Relaxed structures: ZnScGaO4

One point defect at a time was put into ZnScGaO4: Zn vacancy; Ga vacancy. The perfect cell has 28 atoms. Its lattice was held, and the atoms relaxed.

A neutral Zn vacancy in ZnScGaO4 (R3m), 28-atom cell, spin-polarized, relaxed in PBEsol (VASP):
{"group": "R3m", "cell": {"a": 6.547, "c": 25.511}, "sites": [["Ga", "3a", 0, 0, 0.2167], ["Ga", "9b", 0.0001, 0.5, 0.2143], ["O", "3a", 0, 0, 0.1368], ["O", "3a", 0, 0, 0.2922], ["O", "3a", 0, 0, 0.6968], ["O", "3a", 0, 0, 0.8741], ["O", "9b", 0.0008, 0.5004, 0.7028], ["O", "9b", 0.0025, 0.5013, 0.8826], ["O", "9b", 0.0313, 0.5157, 0.1373], ["O", "9b", 0.1718, 0.3437, 0.6233], ["Sc", "3a", 0, 0, 0.9979], ["Sc", "9b", 0.1685, 0.337, 0.3301], ["Zn", "9b", 0.0035, 0.5018, 0.7786]]}

A neutral Ga vacancy in ZnScGaO4 (R3m), 28-atom cell, spin-polarized, relaxed in PBEsol (VASP):
{"group": "R3m", "cell": {"a": 6.547, "c": 25.511}, "sites": [["Ga", "9b", 0.1669, 0.3338, 0.55], ["O", "3a", 0, 0, 0.1043], ["O", "3a", 0, 0, 0.2956], ["O", "3a", 0, 0, 0.7021], ["O", "3a", 0, 0, 0.8785], ["O", "9b", 0.1691, 0.3382, 0.6263], ["O", "9b", 0.1707, 0.3414, 0.4674], ["O", "9b", 0.1714, 0.3427, 0.2053], ["O", "9b", 0.1749, 0.3497, 0.0393], ["Sc", "3a", 0, 0, 0.0124], ["Sc", "9b", 0.0023, 0.5012, 0.9965], ["Zn", "3a", 0, 0, 0.7775], ["Zn", "9b", 0.0001, 0.5, 0.787]]}
